Relaxed structures: SnGeSi14

One point defect at a time was put into SnGeSi14: Si vacancy (site 5 of 10); Si vacancy (site 10 of 10). The perfect cell has 32 atoms. Its lattice was held, and the atoms relaxed.

SnGeSi14 (Cm), relaxed in LDA (CP2K):
{"group": "Cm", "cell": {"a": 12.726, "b": 7.693, "c": 9.212, "beta": 133.67}, "sites": [["Ge", "2a", 0.3845, 0.5, 0.832], ["Si", "2a", 0.1163, 0, 0.1713], ["Si", "2a", 0.1297, 0.5, 0.1844], ["Si", "2a", 0.1871, 0, 0.8352], ["Si", "2a", 0.1954, 0.5, 0.8328], ["Si", "2a", 0.301, 0, 0.1705], ["Si", "2a", 0.3068, 0.5, 0.1694], ["Si", "4b", 0.0499, 0.2505, 0.6634], ["Si", "4b", 0.1352, 0.2514, 0.3327], ["Si", "4b", 0.3622, 0.2584, 0.6553], ["Si", "4b", 0.4497, 0.2486, 0.3328], ["Sn", "2a", 0.3849, 0, 0.8359]]}

A neutral Si vacancy (site 5 of 10) in SnGeSi14 (Cm), 32-atom cell, spin-polarized, relaxed in PBEsol (VASP):
31
Lattice="-7.7637 0 0 0 -6.4149 6.7262 0 6.4177 6.7278" pbc="T T T"
Sn -3.882 0.028 0.044
Ge 0 0.428 1.164
Si -5.725 -0.397 2.171
Si -2.039 -0.397 2.171
Si -5.755 0.444 4.426
Si -2.009 0.444 4.426
Si -5.828 -3.589 4.516
Si -1.935 -3.589 4.516
Si -5.774 2.843 4.555
Si -1.99 2.843 4.555
Si 0 -0.418 5.413
Si -3.882 -2.761 5.614
Si 0 -2.791 5.63
Si -3.882 -0.388 5.617
Si 0 3.651 5.593
Si -3.882 3.722 5.732
Si -3.882 -3.712 7.783
Si 0 -3.539 7.905
Ge -3.882 0.399 7.908
Si -3.882 2.813 7.911
Si 0 2.974 7.864
Sn 0 0.394 7.956
Si -5.757 -2.866 9.005
Si -2.007 -2.866 9.005
Si -5.817 3.652 9.015
Si -1.946 3.652 9.015
Si -5.673 -0.49 9.204
Si -2.091 -0.49 9.204
Si -5.759 0.452 11.398
Si -2.005 0.452 11.398
Si 0 -0.368 12.344

A neutral Si vacancy (site 5 of 10) in SnGeSi14 (Cm), 32-atom cell, spin-polarized, relaxed in LDA (CP2K):
31
Lattice="-7.6934 0 0 0 -6.3617 6.6621 0 6.3646 6.6638" pbc="T T T"
Sn -3.847 0.029 0.049
Ge 0 0.422 1.152
Si -5.679 -0.397 2.148
Si -2.015 -0.397 2.148
Si -5.703 0.441 4.385
Si -1.99 0.441 4.385
Si -5.777 -3.558 4.473
Si -1.916 -3.558 4.473
Si -5.722 2.821 4.511
Si -1.971 2.821 4.511
Si 0 -0.412 5.371
Si 0 3.622 5.542
Si 0 -2.766 5.578
Si -3.847 -2.733 5.556
Si -3.847 -0.381 5.566
Si -3.847 3.687 5.685
Si -3.847 -3.678 7.703
Si 0 -3.516 7.83
Ge -3.847 0.393 7.835
Si -3.847 2.783 7.842
Si 0 2.937 7.79
Sn 0 0.391 7.881
Si -5.706 -2.839 8.918
Si -1.987 -2.839 8.918
Si -5.767 3.619 8.928
Si -1.927 3.619 8.928
Si -5.628 -0.481 9.106
Si -2.066 -0.481 9.106
Si -5.708 0.45 11.289
Si -1.985 0.45 11.289
Si 0 -0.364 12.229

A neutral Si vacancy (site 10 of 10) in SnGeSi14 (Cm), 32-atom cell, relaxed in PBEsol (VASP):
31
Lattice="-7.7637 0 0 0 -6.4149 6.7262 0 6.4177 6.7278" pbc="T T T"
Ge -7.71 0.391 1.116
Sn -3.842 0.476 1.057
Si -1.828 -0.429 2.312
Si -5.877 -0.495 2.352
Si -1.881 2.858 4.407
Si -5.784 -3.628 4.473
Si -1.914 -3.603 4.481
Si -1.924 0.45 4.49
Si -5.81 2.791 4.48
Si -5.901 0.401 4.577
Si -3.839 3.609 5.535
Si -7.727 -2.812 5.572
Si -3.853 -2.744 5.562
Si -3.885 -0.353 5.556
Si -7.745 3.564 5.634
Si -0.084 -0.432 5.712
Si -7.664 -3.612 7.814
Si -3.777 -3.344 7.845
Ge -3.828 0.438 7.849
Si -3.907 2.871 7.805
Si -0.102 2.722 7.885
Sn -0.846 0.036 8.378
Si -1.759 -2.658 8.902
Si -5.872 -0.387 8.943
Si -5.767 -2.757 8.983
Si -5.88 3.54 8.952
Si -1.972 3.643 8.979
Si -1.771 0.438 11.056
Si -5.776 0.391 11.163
Si -3.754 -0.434 12.048
Si -7.694 -0.443 12.296

A neutral Si vacancy (site 10 of 10) in SnGeSi14 (Cm), 32-atom cell, relaxed in LDA (CP2K):
31
Lattice="-7.6934 0 0 0 -6.3617 6.6621 0 6.3646 6.6638" pbc="T T T"
Ge -7.643 0.388 1.107
Sn -3.806 0.471 1.052
Si -5.823 -0.485 2.32
Si -1.818 -0.421 2.282
Si -5.731 -3.598 4.429
Si -1.898 -3.571 4.438
Si -1.91 0.446 4.443
Si -5.758 2.767 4.439
Si -1.863 2.835 4.364
Si -5.848 0.398 4.532
Si -7.657 -2.791 5.52
Si -3.82 -2.721 5.512
Si -3.851 -0.351 5.505
Si -3.803 3.581 5.483
Si -7.675 3.537 5.582
Si -0.088 -0.432 5.652
Si -7.592 -3.589 7.739
Si -3.874 2.845 7.732
Si -3.739 -3.329 7.771
Ge -3.808 0.44 7.77
Si -0.105 2.701 7.813
Sn -0.813 0.038 8.293
Si -1.738 -2.634 8.812
Si -5.71 -2.74 8.896
Si -5.818 -0.391 8.866
Si -5.829 3.516 8.866
Si -1.957 3.618 8.893
Si -1.756 0.439 10.951
Si -5.721 0.388 11.062
Si -3.72 -0.427 11.945
Si -7.625 -0.436 12.182
